Relaxed structures: CdHgSe2

Hydrostatic pressure was applied to CdHgSe2. The atoms and the lattice relaxed at each pressure.

CdHgSe2 (P-4m2), at 1 GPa, relaxed in LDA (Quantum ESPRESSO):
{"group": "P-4m2", "cell": {"a": 4.255, "c": 5.995}, "sites": [["Cd", "1a", 0, 0, 0], ["Hg", "1c", 0.5, 0.5, 0.5], ["Se", "2g", 0, 0.5, 0.7531]]}

CdHgSe2 (P-4m2), at 2 GPa, relaxed in LDA (Quantum ESPRESSO):
{"group": "P-4m2", "cell": {"a": 4.234, "c": 5.963}, "sites": [["Cd", "1a", 0, 0, 0], ["Hg", "1c", 0.5, 0.5, 0.5], ["Se", "2g", 0, 0.5, 0.7532]]}

CdHgSe2 (P-4m2), at 3 GPa, relaxed in LDA (Quantum ESPRESSO):
{"group": "P-4m2", "cell": {"a": 4.215, "c": 5.932}, "sites": [["Cd", "1a", 0, 0, 0], ["Hg", "1c", 0.5, 0.5, 0.5], ["Se", "2g", 0, 0.5, 0.7533]]}

CdHgSe2 (P-4m2), at 4 GPa, relaxed in LDA (Quantum ESPRESSO):
{"group": "P-4m2", "cell": {"a": 4.197, "c": 5.903}, "sites": [["Cd", "1a", 0, 0, 0], ["Hg", "1c", 0.5, 0.5, 0.5], ["Se", "2g", 0, 0.5, 0.7534]]}
